Relaxed structures: WMoSi4

Biaxial strain was applied to WMoSi4 in the (100) plane. Positive strain is tensile. Indices refer to the conventional cell of the ordered crystal (P2). On the hexagonal axes of the simpler crystal in which Mo and W aren't told apart, (100) is of the type {11-20}. The atoms and the rest of the lattice relaxed, so that the only stress is the imposed one.

WMoSi4 (P2), +0.5% biaxial strain in the (100) plane, relaxed in PBEsol (GPAW):
{"group": "P2", "cell": {"a": 4.569, "b": 6.623, "c": 7.978, "beta": 90.02}, "sites": [["Mo", "1b", 0, 0.8334, 0.5], ["Mo", "2e", 0.2501, 0.1665, 0.2504], ["Si", "2e", 0.0027, 0.4999, 0.6674], ["Si", "2e", 0.0033, 0.8342, 0.8316], ["Si", "2e", 0.2492, 0.1661, 0.5859], ["Si", "2e", 0.2497, 0.1666, 0.9128], ["Si", "2e", 0.4964, 0.8337, 0.6679], ["Si", "2e", 0.4971, 0.4994, 0.8319], ["W", "1a", 0, 0.4998, 0], ["W", "1c", 0.5, 0.8338, 0], ["W", "1d", 0.5, 0.5, 0.5]]}

WMoSi4 (P2), +1% biaxial strain in the (100) plane, relaxed in PBEsol (GPAW):
{"group": "P2", "cell": {"a": 4.558, "b": 6.656, "c": 8.017, "beta": 90.02}, "sites": [["Mo", "1b", 0, 0.8335, 0.5], ["Mo", "2e", 0.2501, 0.1665, 0.2505], ["Si", "2e", 0.0025, 0.4999, 0.6673], ["Si", "2e", 0.0031, 0.8342, 0.8317], ["Si", "2e", 0.2492, 0.1662, 0.5859], ["Si", "2e", 0.2498, 0.1666, 0.9127], ["Si", "2e", 0.4965, 0.8337, 0.6678], ["Si", "2e", 0.4972, 0.4994, 0.8319], ["W", "1a", 0, 0.4997, 0], ["W", "1c", 0.5, 0.8338, 0], ["W", "1d", 0.5, 0.5, 0.5]]}

WMoSi4 (P2), +1.5% biaxial strain in the (100) plane, relaxed in PBEsol (GPAW):
{"group": "P2", "cell": {"a": 4.547, "b": 6.689, "c": 8.057, "beta": 90.02}, "sites": [["Mo", "1b", 0, 0.8335, 0.5], ["Mo", "2e", 0.2501, 0.1665, 0.2505], ["Si", "2e", 0.0024, 0.4999, 0.6673], ["Si", "2e", 0.003, 0.8342, 0.8318], ["Si", "2e", 0.2493, 0.1662, 0.586], ["Si", "2e", 0.2498, 0.1666, 0.9126], ["Si", "2e", 0.4966, 0.8337, 0.6677], ["Si", "2e", 0.4974, 0.4994, 0.832], ["W", "1a", 0, 0.4997, 0], ["W", "1c", 0.5, 0.8339, 0], ["W", "1d", 0.5, 0.5, 0.5]]}

WMoSi4 (P2), +1.5% biaxial strain in the (100) plane, other dimensions held, relaxed in PBEsol (GPAW):
{"group": "P2", "cell": {"a": 4.58, "b": 6.689, "c": 8.057, "beta": 90.02}, "sites": [["Mo", "1b", 0, 0.8335, 0.5], ["Mo", "2e", 0.2501, 0.1665, 0.2505], ["Si", "2e", 0.0024, 0.4999, 0.6673], ["Si", "2e", 0.003, 0.8342, 0.8318], ["Si", "2e", 0.2493, 0.1662, 0.5859], ["Si", "2e", 0.2498, 0.1666, 0.9127], ["Si", "2e", 0.4966, 0.8337, 0.6678], ["Si", "2e", 0.4974, 0.4995, 0.832], ["W", "1a", 0, 0.4997, 0], ["W", "1c", 0.5, 0.8339, 0], ["W", "1d", 0.5, 0.5, 0.5]]}
